Relaxed structures: Hg3Be2S5

A uniaxial stress strained Hg3Be2S5 along [0001]. Positive strain is tensile. Indices refer to the conventional cell of the ordered crystal (R3m). The atoms and the rest of the lattice relaxed, so that the only stress is the imposed one.

Hg3Be2S5 (R3m), relaxed in r2SCAN (VASP):
{"group": "R3m", "cell": {"a": 3.834, "c": 49.53}, "sites": [["Be", "3a", 0, 0, 0.0068], ["Be", "3a", 0, 0, 0.3948], ["Hg", "3a", 0, 0, 0.2024], ["Hg", "3a", 0, 0, 0.6108], ["Hg", "3a", 0, 0, 0.7942], ["S", "3a", 0, 0, 0.0485], ["S", "3a", 0, 0, 0.252], ["S", "3a", 0, 0, 0.4359], ["S", "3a", 0, 0, 0.6609], ["S", "3a", 0, 0, 0.8438]]}

Hg3Be2S5 (R3m), -1% uniaxial strain along [0001], relaxed in r2SCAN (VASP):
{"group": "R3m", "cell": {"a": 3.85, "c": 49.036}, "sites": [["Be", "3a", 0, 0, 0.0067], ["Be", "3a", 0, 0, 0.3947], ["Hg", "3a", 0, 0, 0.2022], ["Hg", "3a", 0, 0, 0.6105], ["Hg", "3a", 0, 0, 0.7939], ["S", "3a", 0, 0, 0.0486], ["S", "3a", 0, 0, 0.2522], ["S", "3a", 0, 0, 0.4361], ["S", "3a", 0, 0, 0.661], ["S", "3a", 0, 0, 0.8439]]}

Hg3Be2S5 (R3m), -1% uniaxial strain along [0001], relaxed in PBEsol (VASP):
{"group": "R3m", "cell": {"a": 3.828, "c": 48.551}, "sites": [["Be", "3a", 0, 0, 0.6055], ["Be", "3a", 0, 0, 0.9935], ["Hg", "3a", 0, 0, 0.2062], ["Hg", "3a", 0, 0, 0.3896], ["Hg", "3a", 0, 0, 0.7979], ["S", "3a", 0, 0, 0.1559], ["S", "3a", 0, 0, 0.3388], ["S", "3a", 0, 0, 0.5637], ["S", "3a", 0, 0, 0.7477], ["S", "3a", 0, 0, 0.9512]]}

Hg3Be2S5 (R3m), -2% uniaxial strain along [0001], relaxed in r2SCAN (VASP):
{"group": "R3m", "cell": {"a": 3.867, "c": 48.54}, "sites": [["Be", "3a", 0, 0, 0.0067], ["Be", "3a", 0, 0, 0.3947], ["Hg", "3a", 0, 0, 0.2019], ["Hg", "3a", 0, 0, 0.6103], ["Hg", "3a", 0, 0, 0.7937], ["S", "3a", 0, 0, 0.0488], ["S", "3a", 0, 0, 0.2523], ["S", "3a", 0, 0, 0.4363], ["S", "3a", 0, 0, 0.6612], ["S", "3a", 0, 0, 0.8441]]}

Hg3Be2S5 (R3m), -2% uniaxial strain along [0001], relaxed in PBEsol (VASP):
{"group": "R3m", "cell": {"a": 3.845, "c": 48.061}, "sites": [["Be", "3a", 0, 0, 0.6056], ["Be", "3a", 0, 0, 0.9936], ["Hg", "3a", 0, 0, 0.2064], ["Hg", "3a", 0, 0, 0.3898], ["Hg", "3a", 0, 0, 0.7982], ["S", "3a", 0, 0, 0.1557], ["S", "3a", 0, 0, 0.3386], ["S", "3a", 0, 0, 0.5635], ["S", "3a", 0, 0, 0.7475], ["S", "3a", 0, 0, 0.9509]]}

Hg3Be2S5 (R3m), -3% uniaxial strain along [0001], relaxed in r2SCAN (VASP):
{"group": "R3m", "cell": {"a": 3.884, "c": 48.045}, "sites": [["Be", "3a", 0, 0, 0.0066], ["Be", "3a", 0, 0, 0.3946], ["Hg", "3a", 0, 0, 0.2016], ["Hg", "3a", 0, 0, 0.61], ["Hg", "3a", 0, 0, 0.7934], ["S", "3a", 0, 0, 0.0491], ["S", "3a", 0, 0, 0.2525], ["S", "3a", 0, 0, 0.4366], ["S", "3a", 0, 0, 0.6613], ["S", "3a", 0, 0, 0.8443]]}

Hg3Be2S5 (R3m), -3% uniaxial strain along [0001], relaxed in PBEsol (VASP):
{"group": "R3m", "cell": {"a": 3.863, "c": 47.571}, "sites": [["Be", "3a", 0, 0, 0.0063], ["Be", "3a", 0, 0, 0.3943], ["Hg", "3a", 0, 0, 0.2015], ["Hg", "3a", 0, 0, 0.6099], ["Hg", "3a", 0, 0, 0.7933], ["S", "3a", 0, 0, 0.0493], ["S", "3a", 0, 0, 0.2527], ["S", "3a", 0, 0, 0.4367], ["S", "3a", 0, 0, 0.6616], ["S", "3a", 0, 0, 0.8444]]}

Hg3Be2S5 (R3m), -3% uniaxial strain along [0001], other dimensions held, relaxed in r2SCAN (VASP):
{"group": "R3m", "cell": {"a": 3.835, "c": 48.045}, "sites": [["Be", "3a", 0, 0, 0.6057], ["Be", "3a", 0, 0, 0.9935], ["Hg", "3a", 0, 0, 0.2064], ["Hg", "3a", 0, 0, 0.3895], ["Hg", "3a", 0, 0, 0.798], ["S", "3a", 0, 0, 0.1559], ["S", "3a", 0, 0, 0.3386], ["S", "3a", 0, 0, 0.5639], ["S", "3a", 0, 0, 0.7476], ["S", "3a", 0, 0, 0.9511]]}

Hg3Be2S5 (R3m), -3% uniaxial strain along [0001], other dimensions held, relaxed in PBEsol (VASP):
{"group": "R3m", "cell": {"a": 3.812, "c": 47.571}, "sites": [["Be", "3a", 0, 0, 0.0063], ["Be", "3a", 0, 0, 0.394], ["Hg", "3a", 0, 0, 0.2019], ["Hg", "3a", 0, 0, 0.6105], ["Hg", "3a", 0, 0, 0.7935], ["S", "3a", 0, 0, 0.0491], ["S", "3a", 0, 0, 0.2526], ["S", "3a", 0, 0, 0.4362], ["S", "3a", 0, 0, 0.6617], ["S", "3a", 0, 0, 0.8442]]}
